Relaxed structures: BaCaMgZn

One point defect at a time was put into BaCaMgZn: Ca-on-Mg antisite; Mg-on-Ca antisite; C interstitial. The perfect cell has 32 atoms. Its lattice was held, and the atoms relaxed.

A neutral Ca-on-Mg antisite in BaCaMgZn (F-43m), 32-atom cell, relaxed in r2SCAN:
{"group": "F-43m", "cell": {"a": 16.118}, "sites": [["Ba", "16e", 0.122, 0.122, 0.622], ["Ba", "16e", 0.1258, 0.1258, 0.1258], ["Ca", "4d", 0.25, 0.25, 0.75], ["Ca", "16e", 0.119, 0.119, 0.881], ["Ca", "16e", 0.1258, 0.1258, 0.3742], ["Mg", "4c", 0.25, 0.25, 0.25], ["Mg", "24f", 0, 0, 0.2511], ["Zn", "4a", 0, 0, 0], ["Zn", "4b", 0, 0, 0.5], ["Zn", "24g", 0.0075, 0.25, 0.75]]}

A neutral Ca-on-Mg antisite in BaCaMgZn (F-43m), 32-atom cell, relaxed in PBEsol:
{"group": "F-43m", "cell": {"a": 15.825}, "sites": [["Ba", "16e", 0.1221, 0.1221, 0.6221], ["Ba", "16e", 0.1257, 0.1257, 0.1257], ["Ca", "4d", 0.25, 0.25, 0.75], ["Ca", "16e", 0.1197, 0.1197, 0.8803], ["Ca", "16e", 0.1258, 0.1258, 0.3742], ["Mg", "4c", 0.25, 0.25, 0.25], ["Mg", "24f", 0, 0, 0.251], ["Zn", "4a", 0, 0, 0], ["Zn", "4b", 0, 0, 0.5], ["Zn", "24g", 0.0065, 0.25, 0.75]]}

A neutral Mg-on-Ca antisite in BaCaMgZn (F-43m), 32-atom cell, relaxed in r2SCAN:
{"group": "F-43m", "cell": {"a": 16.118}, "sites": [["Ba", "4a", 0, 0, 0], ["Ba", "4b", 0, 0, 0.5], ["Ba", "24g", 0.0005, 0.25, 0.75], ["Ca", "4c", 0.25, 0.25, 0.25], ["Ca", "24f", 0, 0, 0.2518], ["Mg", "4d", 0.25, 0.25, 0.75], ["Mg", "16e", 0.1262, 0.1262, 0.1262], ["Mg", "16e", 0.132, 0.132, 0.632], ["Zn", "16e", 0.1275, 0.1275, 0.3725], ["Zn", "16e", 0.1287, 0.1287, 0.8713]]}

A neutral Mg-on-Ca antisite in BaCaMgZn (F-43m), 32-atom cell, relaxed in PBEsol:
{"group": "F-43m", "cell": {"a": 15.825}, "sites": [["Ba", "4a", 0, 0, 0], ["Ba", "4b", 0, 0, 0.5], ["Ba", "24g", 0.0008, 0.25, 0.75], ["Ca", "4c", 0.25, 0.25, 0.25], ["Ca", "24f", 0, 0, 0.2516], ["Mg", "4d", 0.25, 0.25, 0.75], ["Mg", "16e", 0.1258, 0.1258, 0.1258], ["Mg", "16e", 0.1307, 0.1307, 0.6307], ["Zn", "16e", 0.1268, 0.1268, 0.3732], ["Zn", "16e", 0.1277, 0.1277, 0.8723]]}

A neutral C interstitial in BaCaMgZn (F-43m), 32-atom cell, relaxed in r2SCAN:
33
Lattice="0 8.0591 8.0591 8.0591 0 8.0591 8.0591 8.0591 0" pbc="T T T"
Zn 2.044 1.951 1.964
Zn 6.139 6.046 1.964
Ba 0.032 4.031 4.019
Ca 3.872 4.218 4.04
Ca 8.104 8.045 3.994
Ba 4.059 8.058 4.019
C 2.045 6.044 4.162
Zn 6.075 2.015 6.021
Zn 6.075 10.074 6.004
Zn 2.046 6.044 6.113
Mg 6.146 6.05 6.062
Zn 10.105 6.044 6.1
Mg 10.099 10.003 6.062
Ba 8.052 8.097 8.049
Ba 4.098 12.051 8.05
Ba 8.058 0.032 8.06
Ba 4.092 3.998 8.06
Ca 8.1 4.039 8.059
Ca 12.109 8.049 8.059
Ca 4.063 8.062 8.07
Ca 8.087 12.086 8.07
Zn 6.011 6.043 10.023
Zn 10.106 10.138 10.023
Mg 10.104 14.104 9.97
Mg 10.104 6.044 10.094
Mg 14.134 10.074 10.077
Mg 6.075 10.074 10.18
Ca 8.278 7.871 12.099
Ba 4.055 8.054 12.08
Ba 8.095 12.094 12.08
Ca 12.105 12.103 12.053
Mg 10.11 10.145 14.121
Mg 14.063 14.098 14.121

A neutral C interstitial in BaCaMgZn (F-43m), 32-atom cell, relaxed in PBEsol:
33
Lattice="0 7.9127 7.9127 7.9127 0 7.9127 7.9127 7.9127 0" pbc="T T T"
Zn 2.016 1.929 1.934
Zn 6.014 5.927 1.934
Ba 0.039 3.965 3.944
Ba 3.977 7.903 3.944
Ca 7.964 7.892 3.924
Ca 3.812 4.131 3.96
C 2.008 5.935 4.106
Zn 5.963 1.979 5.885
Mg 6.019 5.935 5.945
Mg 9.921 9.836 5.946
Zn 5.964 9.891 5.884
Zn 9.921 5.934 6.012
Zn 2.008 5.935 6.057
Ba 7.904 0.038 7.913
Ba 4.025 3.918 7.913
Ca 7.947 3.961 7.908
Ca 3.998 7.924 7.923
Ca 11.895 7.908 7.909
Ba 7.903 7.952 7.902
Ba 4.026 11.83 7.903
Ca 7.932 11.858 7.923
Zn 5.917 5.942 9.847
Zn 9.913 9.939 9.846
Mg 9.92 13.848 9.754
Mg 9.92 5.935 9.876
Mg 13.877 9.891 9.911
Mg 5.965 9.891 10.015
Ca 11.878 11.89 11.836
Ca 8.117 7.739 11.873
Ba 3.968 7.895 11.858
Ba 7.961 11.887 11.858
Mg 9.922 9.945 13.859
Mg 13.823 13.846 13.858
